Relaxed structures: CsMg3ZnPAs2

In CsMg3ZnPAs2, every P atom was replaced by N, Sb or Bi. Each began in the structure of CsMg3ZnPAs2, and the atoms and the lattice relaxed within its symmetry.

CsMg3ZnPAs2 (Pmm2), relaxed in HSE06 (VASP):
{"group": "Pmm2", "cell": {"a": 4.29, "b": 4.428, "c": 10.715}, "sites": [["As", "1d", 0.5, 0.5, 0.2197], ["As", "1d", 0.5, 0.5, 0.7746], ["Cs", "1a", 0, 0, 0.0007], ["Mg", "1b", 0, 0.5, 0.3541], ["Mg", "1c", 0.5, 0, 0.3446], ["Mg", "1c", 0.5, 0, 0.6459], ["P", "1a", 0, 0, 0.4994], ["Zn", "1b", 0, 0.5, 0.6544]]}

CsMg3ZnNAs2 (Pmm2), unstable to distortion according to a learned potential, relaxed in PBEsol (VASP):
{"group": "Pmm2", "cell": {"a": 3.971, "b": 4.268, "c": 10.255}, "sites": [["As", "1d", 0.5, 0.5, 0.2211], ["As", "1d", 0.5, 0.5, 0.7744], ["Cs", "1a", 0, 0, 0.0045], ["Mg", "1b", 0, 0.5, 0.3849], ["Mg", "1c", 0.5, 0, 0.3502], ["Mg", "1c", 0.5, 0, 0.6185], ["N", "1a", 0, 0, 0.4885], ["Zn", "1b", 0, 0.5, 0.6513]]}

CsMg3ZnNAs2 (Pmm2), unstable to distortion according to a learned potential, relaxed in r2SCAN (VASP):
{"group": "Pmm2", "cell": {"a": 4.005, "b": 4.276, "c": 10.411}, "sites": [["As", "1d", 0.5, 0.5, 0.2288], ["As", "1d", 0.5, 0.5, 0.7671], ["Cs", "1a", 0, 0, 0.0059], ["Mg", "1b", 0, 0.5, 0.3844], ["Mg", "1c", 0.5, 0, 0.3525], ["Mg", "1c", 0.5, 0, 0.6169], ["N", "1a", 0, 0, 0.4891], ["Zn", "1b", 0, 0.5, 0.6486]]}

CsMg3ZnSbAs2 (Pmm2), relaxed in PBEsol (VASP):
{"group": "Pmm2", "cell": {"a": 4.4, "b": 4.495, "c": 10.924}, "sites": [["As", "1d", 0.5, 0.5, 0.2034], ["As", "1d", 0.5, 0.5, 0.7909], ["Cs", "1a", 0, 0, 0.9968], ["Mg", "1b", 0, 0.5, 0.3322], ["Mg", "1c", 0.5, 0, 0.3291], ["Mg", "1c", 0.5, 0, 0.6681], ["Sb", "1a", 0, 0, 0.503], ["Zn", "1b", 0, 0.5, 0.6699]]}

CsMg3ZnSbAs2 (Pmm2), relaxed in r2SCAN (VASP):
{"group": "Pmm2", "cell": {"a": 4.426, "b": 4.519, "c": 11.1}, "sites": [["As", "1d", 0.5, 0.5, 0.2113], ["As", "1d", 0.5, 0.5, 0.784], ["Cs", "1a", 0, 0, 0.9972], ["Mg", "1b", 0, 0.5, 0.3347], ["Mg", "1c", 0.5, 0, 0.3318], ["Mg", "1c", 0.5, 0, 0.6649], ["Sb", "1a", 0, 0, 0.5021], ["Zn", "1b", 0, 0.5, 0.6674]]}

CsMg3ZnBiAs2 (Pmm2), relaxed in PBEsol (VASP):
{"group": "Pmm2", "cell": {"a": 4.424, "b": 4.518, "c": 11.044}, "sites": [["As", "1d", 0.5, 0.5, 0.201], ["As", "1d", 0.5, 0.5, 0.7932], ["Bi", "1a", 0, 0, 0.5029], ["Cs", "1a", 0, 0, 0.9969], ["Mg", "1b", 0, 0.5, 0.3279], ["Mg", "1c", 0.5, 0, 0.3253], ["Mg", "1c", 0.5, 0, 0.6715], ["Zn", "1b", 0, 0.5, 0.6747]]}

CsMg3ZnBiAs2 (Pmm2), relaxed in r2SCAN (VASP):
{"group": "Pmm2", "cell": {"a": 4.45, "b": 4.543, "c": 11.212}, "sites": [["As", "1d", 0.5, 0.5, 0.2094], ["As", "1d", 0.5, 0.5, 0.7859], ["Bi", "1a", 0, 0, 0.502], ["Cs", "1a", 0, 0, 0.9973], ["Mg", "1b", 0, 0.5, 0.3308], ["Mg", "1c", 0.5, 0, 0.3285], ["Mg", "1c", 0.5, 0, 0.6681], ["Zn", "1b", 0, 0.5, 0.6714]]}
